Relaxed structures: BeZrB

The outermost plane of Be on both faces of a (11-20) film of BeZrB was replaced by Mg, Ti or Ga. The film has 15 atoms in its cell. They relaxed, at the in-plane lattice that an earlier step gave it.

A (11-20) film of BeZrB, about 8 Å thick (on the ordered crystal's own axes), relaxed in PBEsol (VASP):
15
Lattice="3.4546 0 0 0 5.8773 0 0 0 19.7901" pbc="T T F"
Be 1.727 0.851 6.511
Zr 0 3.146 6.567
B 1.727 4.839 6.714
B 1.727 1.977 8.123
Zr 0 0.003 8.211
Be 1.727 3.884 8.281
Be 1.727 0.966 9.895
Zr 0 2.922 9.895
B 1.727 4.916 9.895
Be 1.727 3.884 11.509
Zr 0 0.003 11.58
B 1.727 1.977 11.667
B 1.727 4.839 13.076
Zr 0 3.146 13.223
Be 1.727 0.851 13.279

A (11-20) film of BeZrB, about 8 Å thick (on the ordered crystal's own axes), with Mg for the outermost Be, relaxed in PBEsol (VASP):
15
Lattice="3.4546 0 0 0 5.8773 0 0 0 19.7655" pbc="T T F"
Mg 1.727 0.719 5.458
Zr 0 3.144 6.572
B 1.727 4.705 6.684
Zr 0 0.079 8.109
B 1.727 2.034 8.208
Be 1.727 3.95 8.307
Be 1.727 0.993 9.883
Zr 0 2.963 9.883
B 1.727 4.984 9.883
Be 1.727 3.95 11.458
B 1.727 2.034 11.557
Zr 0 0.079 11.657
B 1.727 4.705 13.081
Zr 0 3.144 13.193
Mg 1.727 0.719 14.307

A (11-20) film of BeZrB, about 8 Å thick (on the ordered crystal's own axes), with Ti for the outermost Be, relaxed in PBEsol (VASP):
15
Lattice="3.4546 0 0 0 5.8773 0 0 0 19.7655" pbc="T T F"
Ti 1.727 0.861 5.972
Zr 0 3.146 6.541
B 1.727 4.791 6.677
B 1.727 1.949 8.088
Zr 0 0.038 8.17
Be 1.727 3.882 8.282
Be 1.727 0.994 9.883
Zr 0 2.941 9.883
B 1.727 4.935 9.883
Be 1.727 3.882 11.483
Zr 0 0.038 11.595
B 1.727 1.949 11.678
B 1.727 4.791 13.089
Zr 0 3.146 13.224
Ti 1.727 0.861 13.793

A (11-20) film of BeZrB, about 8 Å thick (on the ordered crystal's own axes), with Ga for the outermost Be, relaxed in PBEsol (VASP):
15
Lattice="3.4546 0 0 0 5.8773 0 0 0 19.7655" pbc="T T F"
Ga 1.727 0.913 6.028
Zr 0 3.126 6.498
B 1.727 4.785 6.68
Zr 0 0.011 8.18
B 1.727 1.971 8.181
Be 1.727 3.893 8.262
Be 1.727 0.96 9.883
Zr 0 2.923 9.883
B 1.727 4.921 9.883
Be 1.727 3.893 11.503
Zr 0 0.011 11.585
B 1.727 1.971 11.585
B 1.727 4.785 13.086
Zr 0 3.126 13.267
Ga 1.727 0.913 13.738
